Relaxed structures: CdClI

In CdClI, every Cd atom was replaced by Ba or Pb. Each began in the structure of CdClI, and the atoms and the lattice relaxed within its symmetry.

CdClI (C2/m), relaxed in rev-vdW-DF2 (Quantum ESPRESSO):
{"group": "C2/m", "cell": {"a": 13.952, "b": 4.129, "c": 6.883, "beta": 112.1}, "sites": [["Cd", "4i", 0.2465, 0, 0.7449], ["Cl", "4i", 0.1459, 0, 0.3335], ["I", "4i", 0.1087, 0.5, 0.8148]]}

CdClI (C2/m), relaxed in optB88-vdW (SIESTA):
{"group": "C2/m", "cell": {"a": 13.674, "b": 4.131, "c": 6.878, "beta": 113.79}, "sites": [["Cd", "4i", 0.2438, 0.5, 0.7411], ["Cl", "4i", 0.1425, 0.5, 0.3218], ["I", "4i", 0.1033, 0, 0.8069]]}

BaClI (C2/m), relaxed in rev-vdW-DF2 (Quantum ESPRESSO):
{"group": "C2/m", "cell": {"a": 11.55, "b": 5.079, "c": 8.697, "beta": 103.7}, "sites": [["Ba", "4i", 0.201, 0.5, 0.2618], ["Cl", "4i", 0.131, 0, 0.4095], ["I", "4i", 0.1164, 0.5, 0.8436]]}

BaClI (C2/m), relaxed in vdW-DF2 (VASP):
{"group": "C2/m", "cell": {"a": 11.826, "b": 5.213, "c": 8.958, "beta": 103.87}, "sites": [["Ba", "4i", 0.2026, 0.5, 0.2631], ["Cl", "4i", 0.1321, 0, 0.4082], ["I", "4i", 0.1159, 0.5, 0.8444]]}

BaClI (C2/m), relaxed in r2SCAN+rVV10 (VASP):
{"group": "C2/m", "cell": {"a": 11.555, "b": 5.086, "c": 8.69, "beta": 103.65}, "sites": [["Ba", "4i", 0.1997, 0.5, 0.2617], ["Cl", "4i", 0.1316, 0, 0.4104], ["I", "4i", 0.1168, 0.5, 0.8426]]}

BaClI (C2/m), relaxed in optB88-vdW (SIESTA):
{"group": "C2/m", "cell": {"a": 11.701, "b": 5.005, "c": 8.381, "beta": 102.67}, "sites": [["Ba", "4i", 0.1951, 0.5, 0.2598], ["Cl", "4i", 0.1249, 0, 0.4166], ["I", "4i", 0.1159, 0.5, 0.8334]]}

PbClI (C2/m), relaxed in rev-vdW-DF2 (Quantum ESPRESSO):
{"group": "C2/m", "cell": {"a": 14.249, "b": 4.483, "c": 7.561, "beta": 112.72}, "sites": [["Cl", "4i", 0.1391, 0.5, 0.3332], ["I", "4i", 0.1007, 0, 0.803], ["Pb", "4i", 0.2498, 0.5, 0.7448]]}

PbClI (C2/m), relaxed in vdW-DF2 (VASP):
{"group": "C2/m", "cell": {"a": 14.48, "b": 4.678, "c": 7.867, "beta": 113.01}, "sites": [["Cl", "4i", 0.1414, 0.5, 0.3335], ["I", "4i", 0.0997, 0, 0.8063], ["Pb", "4i", 0.2482, 0.5, 0.7426]]}
